Rh4NiAl5 (P4/mmm)

Rh4NiAl5 was built from Co4NiAl5 (P4/mmm) by replacing Co by Rh.

How was it computed?
Our DFT code relaxed the cell in r2SCAN, with our DFT code's soft PAW datasets, plane waves to 500 eV, Gaussian smearing of 0.1 eV. A copy was also relaxed with the hybrid HSE06 (our DFT code), PBEsol (our DFT code) and the machine-learned potential PET-OMat-S.

Computing times, on virtual CPUs of a shared AMD EPYC server
Method | k-points | One run
r2SCAN (our DFT code) | 12×12×3 | 52 s on 1 CPU
r2SCAN (VASP) | 12×12×3 | not given
PBEsol (our DFT code) | 12×12×3 | 35 s on 1 CPU
MS1 (VASP) | 12×12×3 | not given
r2SCAN+rVV10 (our DFT code) | 12×12×3 | 34 s on 1 CPU
HSE06 (our DFT code) | 11×11×3 | 36 s on 8 CPUs
PET-OMat-S | n/a | under 1 s on 1 CPU
One run is the wall time to compute the 10-atom cell from scratch, at fixed geometry with those k-points, plus any analysis of its bands, orbitals and charges, which differs between methods.

The properties listed below are for a state with no moment on Ni. HSE06 tends to make a metal's bands too wide and its moments too large, so a GGA is often nearer to measurement. The density of states is a broadened average over interpolated bands, and can be 20% or more from the value at the Fermi level itself.

Where are the atoms?
data_Rh4NiAl5
_symmetry_space_group_name_H-M 'P4/mmm'
_symmetry_Int_Tables_number 123
_cell_length_a 2.97
_cell_length_b 2.97
_cell_length_c 14.659
_cell_angle_alpha 90
_cell_angle_beta 90
_cell_angle_gamma 90
loop_
_atom_site_label
_atom_site_fract_x
_atom_site_fract_y
_atom_site_fract_z
Al1 0.5 0.5 0.5
Al2 0.5 0.5 0.0926
Al3 0.5 0.5 0.2958
Rh1 0 0 0.1943
Rh2 0 0 0.3981
Ni1 0 0 0

What does the calculation predict?
Property | Method and value
Formation energy (eV/atom) | r2SCAN gives −1.062, HSE06 gives −1.221, PBEsol gives −0.999, PET-OMat-S gives −0.990
Volume per atom (Å³) | r2SCAN gives 12.93, HSE06 gives 12.83, PBEsol gives 12.86, PET-OMat-S gives 13.23
Bulk modulus (GPa) | PBEsol gives 204, PET-OMat-S gives 182
Density of states at E_F (states/eV per atom) | r2SCAN gives 0.34, HSE06 gives 0.22, PBEsol gives 0.37
Shear modulus (GPa) | PBEsol gives 96, PET-OMat-S gives 85
Debye temperature from elasticity (K) | PBEsol gives 497, PET-OMat-S gives 470

It has no band gap in r2SCAN. It has none in HSE06 either.

What is known of its stability?
At 0 K, PBEsol finds no imaginary vibration at the zone centre.